Computed properties of Co9Pt2Pd (P4/mmm)

Co9Pt2Pd was derived from Fe9Pt2Pd (P4/mmm; itself made from Fe3Pt by substitution) by replacing Fe by Co.

Structure relaxed by PBE in the program VASP. Relaxed separately: the machine-learned potential SevenNet-l3i5.

Computing times, on virtual CPUs of a shared server
Method | k-points | One run
PBE (VASP) | 9×9×3 | 1.9 min on 12 CPUs
revTPSS (VASP) | 9×9×3 | 20 min on 12 CPUs
SevenNet-l3i5 | n/a | under 1 s on 1 CPU
One run is the wall time to compute the 12-atom cell from scratch, at fixed geometry with those k-points, plus any analysis of its bands, orbitals and charges, which differs between methods.

The density of states is a broadened average over interpolated bands, and can be 20% or more from the value at the Fermi level itself. The spins were started parallel, and another order may lie lower.

The crystal is tetragonal (P4/mmm). Its primitive cell in JSON:
{"lattice_angstrom": [[3.6536, 0.0, 0.0], [0.0, 3.6536, 0.0], [0.0, 0.0, 10.954]], "species": ["Co", "Co", "Co", "Co", "Co", "Co", "Co", "Co", "Co", "Pd", "Pt", "Pt"], "fractional": [[0.0, 0.5, 0.5], [0.5, 0.0, 0.5], [0.5, 0.5, 0.667], [0.0, 0.5, 0.166], [0.5, 0.0, 0.166], [0.5, 0.5, 0.333], [0.0, 0.5, 0.834], [0.5, 0.0, 0.834], [0.5, 0.5, 0.0], [0.0, 0.0, 0.0], [0.0, 0.0, 0.6673], [0.0, 0.0, 0.3327]]}

At 0 K, SevenNet-l3i5 finds it unstable, with imaginary vibration at the zone centre (down to 73i cm⁻¹).

Property | Method and value
Spin moment per atom (μB) | PBE gives 1.37
Volume per atom (Å³) | PBE gives 12.19, SevenNet-l3i5 gives 12.21
Bulk modulus (GPa) | SevenNet-l3i5 gives 193
Density of states within 0.4 eV of E_F (states/eV per atom) | PBE gives 1.15

It has no band gap in PBE, and the states at the Fermi level are mainly Co d. Local-orbital LDA in the program SIESTA disagrees on the volume per atom, giving 11.31 Å³. Local-orbital PBEsol in the program CP2K has no result, as it didn't converge within the allowed steps.